Relaxed structures: C

The amount of B in a sheet of pure C was varied, by putting it in place of one C atom in cells of 32, 18 and 8 atoms. In each cell the atoms and the in-plane lattice relaxed.

B substituting for C in a sheet of C, 3.12% B, spin-polarized, relaxed in PBE (GPAW):
32
Lattice="0 9.9139 0 -8.5856 -4.9569 0 0 0 13" pbc="T T F"
C -7.153 -2.475 6.5
C -4.294 -2.477 6.5
C -6.443 -1.246 6.5
C -5.006 -1.244 6.5
C -8.583 0 6.5
C -7.16 0 6.5
C -4.285 0 6.5
C -2.866 0 6.5
B 0 0 6.5
C -6.443 1.246 6.5
C -5.006 1.244 6.5
C -2.159 1.261 6.5
C -0.747 1.294 6.5
C -7.153 2.475 6.5
C -4.294 2.477 6.5
C -2.871 2.486 6.5
C -0.012 2.5 6.5
C -6.415 3.718 6.5
C -4.998 3.714 6.5
C -2.148 3.72 6.5
C -0.717 3.729 6.5
C -7.091 4.957 6.5
C -4.29 4.957 6.5
C -2.862 4.957 6.5
C -6.415 6.196 6.5
C -4.998 6.2 6.5
C -2.148 6.193 6.5
C -0.717 6.185 6.5
C -2.871 7.428 6.5
C -0.012 7.414 6.5
C -0.747 8.619 6.5
C -2.159 8.653 6.5

B substituting for C in a sheet of C, 12.5% B, spin-polarized, relaxed in PBE (GPAW):
8
Lattice="0 5.0369 0 -4.3621 -2.5185 0 0 0 13" pbc="T T F"
C -2.908 0 6.5
B 0 0 6.5
C -2.173 1.273 6.5
C -0.748 1.295 6.5
C -2.867 2.518 6.5
C -0.016 2.518 6.5
C -0.748 3.742 6.5
C -2.173 3.764 6.5
